Crystal record: BiSbBr (Cm)

This crystal was derived from BiAsCl (Cm; itself made from BiS2 by substitution) by replacing As by Sb, then replacing Cl by Br.

We optimised the atoms and lattice with plane-wave PBE+D3(BJ) in our DFT code, keeping the symmetry. We then ran r2SCAN+D3(BJ) (VASP) on the result.

Computing times, on virtual CPUs of a shared Intel Xeon (Granite Rapids) server
Method | k-points | One run
PBE+D3(BJ) (our DFT code) | 6×6×6 | 5.8 min on 2 CPUs
r2SCAN+D3(BJ) (VASP) | 6×6×6 | not given
One run is the wall time to compute the 12-atom cell from scratch, at fixed geometry with those k-points, plus any analysis of its bands, orbitals and charges, which differs between methods.

Spin-orbit coupling is left out of the properties listed below, though the crystal holds Bi. The formation energy's elemental references include the Br2 molecule.

data_BiSbBr
_symmetry_space_group_name_H-M 'Cm'
_symmetry_Int_Tables_number 8
_cell_length_a 19.046
_cell_length_b 4.234
_cell_length_c 12.516
_cell_angle_alpha 90
_cell_angle_beta 130.46
_cell_angle_gamma 90
loop_
_atom_site_label
_atom_site_fract_x
_atom_site_fract_y
_atom_site_fract_z
Br1 0.3446 0 0.6622
Br2 0.9283 0 0.9694
Br3 0.2219 0 0.8248
Br4 0.6527 0 0.3314
Sb1 0.7823 0 0.1563
Sb2 0.0294 0 0.4183
Sb3 0.0985 0 0.0597
Sb4 0.9737 0 0.5814
Bi1 0.3283 0 0.4218
Bi2 0.3763 0 0.1188
Bi3 0.5878 0 0.8812
Bi4 0.6763 0 0.5745

Method | Band gap (eV) | Formation energy (eV/atom) | Volume per atom (Å³)
PBE+D3(BJ) | 0.10 | −0.327 | 32.00
r2SCAN+D3(BJ) | 0.22 | n/a | n/a

At 0 K, PBE+D3(BJ) finds a vibration that is very soft or unstable.